In2Al2P3Bi (Pm)

In2Al2P3Bi was built from In2Al2P3Sb (Pm; itself made from AlP by substitution) by replacing Sb by Bi.

We optimised the atoms and lattice with plane-wave PBEsol in VASP, keeping the symmetry. For comparison we relaxed it with the machine-learned potential MACE-MPA-0.

Computing times, on virtual CPUs of a shared server
Method | k-points | One run
PBEsol (VASP) | 4×6×4 | 2.3 min on 1 CPU
MACE-MPA-0 | n/a | under 1 s on 1 CPU
One run is the wall time to compute the 8-atom cell from scratch, at fixed geometry with those k-points, plus any analysis of its bands, orbitals and charges, which differs between methods.

The formation energy's elemental references include orthorhombic P.

Property | PBEsol | MACE-MPA-0
Formation energy (eV/atom) | −0.143 | −0.172
Volume per atom (Å³) | 25.37 | 25.95
Bulk modulus (GPa) | n/a | 60
Highest TO phonon at Γ (cm⁻¹) | 368 | 363

It has no band gap in PBEsol. The tight-binding model GFN1-xTB has no result, as it failed a test of convergence.

At 0 K, PBEsol finds it unstable, with imaginary vibration at the zone centre (down to 29i cm⁻¹).

The crystal is monoclinic (Pm). Its primitive cell in JSON:
{"lattice_angstrom": [[7.1923, 0.0, 0.0015], [0.0, 4.1153, 0.0], [-2.3959, 0.0, 6.8575]], "species": ["Al", "Al", "P", "P", "P", "In", "In", "Bi"], "fractional": [[0.9882, 0.5, 0.4703], [0.5048, 0.0, 0.5006], [0.1328, 0.0, 0.3945], [0.6173, 0.0, 0.8555], [0.6305, 0.5, 0.3874], [0.9833, 0.0, 0.0264], [0.5239, 0.5, 0.0104], [0.1193, 0.5, 0.8549]]}